Computed properties of TlGeN2 (P63/mmc)

TlGeN2 was derived from InCN2 (P63/mmc) by replacing In by Ga, then replacing C by Ge, then replacing Ga by Tl.

PBEsol: plane-wave DFT (VASP), gave the structure
MACE-MPA-0: machine-learned potential, relaxed for itself

Computing times, on virtual CPUs of a shared server
Method | k-points | One run
PBEsol (VASP) | 14×14×4 | 3.9 min on 2 CPUs
MACE-MPA-0 | n/a | under 1 s on 1 CPU
One run is the wall time to compute the 8-atom cell from scratch, at fixed geometry with those k-points, plus any analysis of its bands, orbitals and charges, which differs between methods.

A machine-learned potential finds that this structure, once disturbed, distorts and gains at least 157 meV per atom. The density of states is a broadened average over interpolated bands, and can be 20% or more from the value at the Fermi level itself.

data_TlGeN2
_symmetry_space_group_name_H-M 'P63/mmc'
_symmetry_Int_Tables_number 194
_cell_length_a 3.576
_cell_length_b 3.576
_cell_length_c 11.79
_cell_angle_alpha 90
_cell_angle_beta 90
_cell_angle_gamma 120
loop_
_atom_site_label
_atom_site_fract_x
_atom_site_fract_y
_atom_site_fract_z
Ge1 0.6667 0.3333 0.25
N1 0.6667 0.3333 0.1017
Tl1 0 0 0

Formation energy (eV/atom): PBEsol gives 0.891, MACE-MPA-0 gives 0.871
Volume per atom (Å³): PBEsol gives 16.32, MACE-MPA-0 gives 17.04
Density of states at E_F (states/eV per atom): PBEsol gives 0.34

It has no band gap in PBEsol, and the states at the Fermi level are mainly N p and Ge p.

At 0 K, MACE-MPA-0 finds it unstable, with imaginary vibration at the zone centre (down to 98i cm⁻¹). In PBEsol it is unstable against its elements.